Crystal record: Hf3Rh (Fm-3m)

This crystal was modelled from Nb3Rh (Fm-3m) by replacing Nb by Hf.

Structure relaxed by r2SCAN in our DFT code. Relaxed separately: the hybrid HSE06 (our DFT code).

Computing times, on virtual CPUs of a shared AMD EPYC server
Method | k-points | One run
r2SCAN (our DFT code) | 11×11×11 | 25 s on 1 CPU
MS2 (GPAW) | 11×11×11 | not given
HSE06 (our DFT code) | 9×9×9 | 25 s on 8 CPUs
HISS (our DFT code) | 9×9×9 | 26 s on 8 CPUs
One run is the wall time to compute the 4-atom cell from scratch, at fixed geometry with those k-points, plus any analysis of its bands, orbitals and charges, which differs between methods.

The plasma energy is the unscreened one, from the bands' slopes on the Fermi surface, which was sampled on a fine grid of its own, and not on the k-mesh. It is not the plasmon's energy, which is shifted by transitions between bands. Among metals that have been measured, Drude fits to optical data mostly come within 10% of such values for simple and noble metals. They are up to about 40% lower for transition metals and their compounds, and lower still for strongly correlated ones. Spin-orbit coupling can matter with Hf: in tests on metals with 5d elements, it lowered the plasma energy by 5% typically and 17% at most. The resistivity is only the part that phonons cause in a perfect, ordered crystal, by the Boltzmann equation with harmonic phonons and no thermal expansion. ABINIT's is scaled to our DFT code's PBEsol plasma energy. In tests, half of 74 compounds measured 1.1 to 2 times r2SCAN's value, or 1.2 to 2.1 times PBEsol's, in part from their defects. A quarter measured more, carbides often several times as much, and a few about a third less than was computed. Spin-orbit coupling is left out, and can matter with Hf: in tests with Ta, W, Re, Ir and Pt, leaving it out put the resistivity 4 to 36% low. With a mean free path under about 3 nm a real metal's resistivity begins to saturate. That is left out, and may be why PBEsol puts titanium's and vanadium's about 25% high. Vanadium's is 60% high in r2SCAN, which makes its coupling too strong. HSE06 tends to make a metal's bands too wide and its moments too large, so a GGA is often nearer to measurement.

Cubic, Fm-3m (No. 225), with a = 6.717 Å
Hf 4a (0, 0, 0), 8c (1/4, 1/4, 1/4)
Rh 4b (0, 0, 1/2)

At 0 K, r2SCAN finds no imaginary vibration in a supercell of 256 atoms.

Method | Formation energy (eV/atom) | Volume per atom (Å³) | Resistivity from phonons at 300 K (mean over directions), in μΩ cm | Drude plasma energy (mean over directions), in eV
r2SCAN | −0.170 | 18.94 | 45.5 | 5.68
HSE06 | −0.136 | 19.09 | n/a | n/a

It has no band gap in r2SCAN, and the states at the Fermi level are mainly Hf d. It has none in HSE06 or HISS either. In ABINIT, PBEsol gives a resistivity from phonons at 300 K (mean over directions) of 42.4 μΩ cm (while in our DFT code it gives 35.6 μΩ cm).